Crystal record: Pt6GeSi2 (Fmmm)

The starting structure is that of Pt2Si (I4/mmm), with 1/3 of the Si replaced by Ge in one ordered arrangement.

Method
Structure relaxed by r2SCAN in the program VASP. Relaxed separately: the machine-learned potential PET-OMAD-S.

Computing times, on virtual CPUs of a shared Intel Xeon server
Method | k-points | One run
r2SCAN (VASP) | 8×8×8 | not given
r2SCAN (GPAW) | 8×8×8 | 22 min on 8 CPUs
rSCAN (VASP) | 8×8×8 | not given
PET-OMAD-S | n/a | under 1 s on 1 CPU
One run is the wall time to compute the 9-atom cell from scratch, at fixed geometry with those k-points, plus any analysis of its bands, orbitals and charges, which differs between methods.

The density of states is a broadened average over interpolated bands, and can be 20% or more from the value at the Fermi level itself. The k-mesh alone can make changes of about 3% in the density of states, so its trend here is hardly resolved.

Properties
Formation energy (eV/atom): r2SCAN gives −0.652, PET-OMAD-S gives −0.624
Volume per atom (Å³): r2SCAN gives 15.85, PET-OMAD-S gives 15.64
Bulk modulus (GPa): PET-OMAD-S gives 208
Density of states at E_F (states/eV per atom): r2SCAN gives 0.25

It has no band gap in r2SCAN, and the states at the Fermi level are mainly Pt d.

Stability
At 0 K, PET-OMAD-S finds no imaginary vibration in a supercell of 36 atoms.

Structure
The crystal is orthorhombic (Fmmm). Its primitive cell in POSCAR format:
Pt6GeSi2
1.0
0.3273 -4.1102 0
4.1232 0.004 0
-1.8979 -2.0571 8.4171
Si Ge Pt
2 1 6
Direct
0.6675 0.3325 0.665
0.3325 0.6675 0.335
0 0 0
0.5858 0.9142 0.8283
0.0858 0.4142 0.8283
0.25 0.25 0.5
0.75 0.75 0.5
0.9142 0.5858 0.1717
0.4142 0.0858 0.1717